Computed properties of BaPbSc4O8 (Pm)

This crystal was derived from BaAl2O4 (Ama2) by replacing 50% of the Ba by Pb in an ordered pattern, then replacing Al by Sc.

How was it computed?
We optimised the atoms and lattice with plane-wave r2SCAN in VASP, keeping the symmetry. We then ran the hybrid HSE06 (VASP) on the result. For comparison we relaxed it with PBEsol (VASP).

Computing times, on virtual CPUs of a shared Intel Xeon server
Method | k-points | One run
r2SCAN (VASP) | 3×6×6 | 4 min on 6 CPUs
PBEsol (VASP) | 3×6×6 | 6 min on 2 CPUs
LAK (VASP) | 3×6×6 | 8.5 min on 4 CPUs
HSE06 (VASP) | 2×3×3 | 10 min on 16 CPUs
One run is the wall time to compute the 14-atom cell from scratch, at fixed geometry with those k-points, plus any analysis of its bands, orbitals and charges, which differs between methods.

Spin-orbit coupling is left out of the properties listed below, though the crystal holds Pb.

Where are the atoms?
data_BaPbSc4O8
_symmetry_space_group_name_H-M 'Pm'
_symmetry_Int_Tables_number 6
_cell_length_a 5.687
_cell_length_b 9.042
_cell_length_c 5.72
_cell_angle_alpha 90
_cell_angle_beta 119.25
_cell_angle_gamma 90
loop_
_atom_site_label
_atom_site_fract_x
_atom_site_fract_y
_atom_site_fract_z
O1 0.6258 0.2922 0.9821
O2 0.4946 0 0.6753
O3 0.8477 0.5 0.4679
O4 0.9759 0.1765 0.6351
O5 0.3344 0.2996 0.3466
Sc1 0.3398 0.2014 0.6551
Sc2 0.6826 0.3033 0.3496
Pb1 0.9486 0 0.9076
Ba1 0.9835 0.5 0.0123

What does the calculation predict?
Property | r2SCAN | HSE06 | PBEsol
Band gap (eV) | 4.21 | 4.99 | 3.80
Formation energy (eV/atom) | −3.193 | n/a | −3.002
Volume per atom (Å³) | 18.33 | n/a | 17.94
Harmonic-mean electron mass (m_e) | 1.751 | n/a | 1.774

In r2SCAN the gap is indirect; the valence edge is mainly O p; the conduction edge is mainly Sc d, Pb p and O p.

What is known of its stability?
At 0 K, the machine-learned potential SevenNet-l3i5 finds no imaginary vibration in a supercell of 56 atoms.